In3B5N6As2 (Pmm2)

This crystal was derived from Al3B5N6As2 (Pmm2; itself made from BN by substitution) by replacing Al by In.

We optimised the atoms and lattice with plane-wave rev-vdW-DF2 in VASP, keeping the symmetry. For comparison we relaxed it with r2SCAN+D3(BJ) (VASP).

Computing times, on virtual CPUs of a shared Intel Xeon server
Method | k-points | One run
rev-vdW-DF2 (VASP) | 11×5×3 | 3.8 min on 8 CPUs
r2SCAN+D3(BJ) (VASP) | 11×5×3 | 2.9 min on 8 CPUs
MS-B86bl (VASP) | 11×5×3 | 6.4 min on 4 CPUs
One run is the wall time to compute the 16-atom cell from scratch, at fixed geometry with those k-points, plus any analysis of its bands, orbitals and charges, which differs between methods.

An atom moved by 1.6 Å as the cell relaxed, so its bonds may not be those that it was built with. The cell's proportions changed by 26% as it relaxed. A machine-learned potential finds that this structure, once disturbed, distorts and gains at least 405 meV per atom. The density of states is a broadened average over interpolated bands, and can be 20% or more from the value at the Fermi level itself.

The crystal is orthorhombic (Pmm2). Its primitive cell in fractional coordinates:
a, b, c = 2.809, 6.293, 14.807 Å; α, β, γ = 90°, 90°, 90°
B 0.5 0.5 0.8794
B 0 0.5 0.7345
B 0.5 0.5 0.5938
B 0 0 0.2428
B 0 0.5 0.0199
N 0 0.5 0.8336
N 0.5 0 0.9159
N 0.5 0.5 0.69
N 0 0 0.6805
N 0.5 0.5 0.9789
N 0 0 0.1523
In 0.5 0 0.0515
In 0 0 0.8157
In 0.5 0 0.5723
As 0 0.5 0.4947
As 0.5 0 0.3443

In rev-vdW-DF2 it is unstable against its elements.

Property | Method and value
Formation energy (eV/atom) | rev-vdW-DF2 gives 0.289, r2SCAN+D3(BJ) gives 0.247
Volume per atom (Å³) | rev-vdW-DF2 gives 16.36, r2SCAN+D3(BJ) gives 15.53
Density of states within 0.4 eV of E_F (states/eV per atom) | rev-vdW-DF2 gives 0.33, r2SCAN+D3(BJ) gives 0.28

It has no band gap in rev-vdW-DF2. The hybrid HSE06+D3(BJ) in the program VASP has no result, as it failed a test of convergence.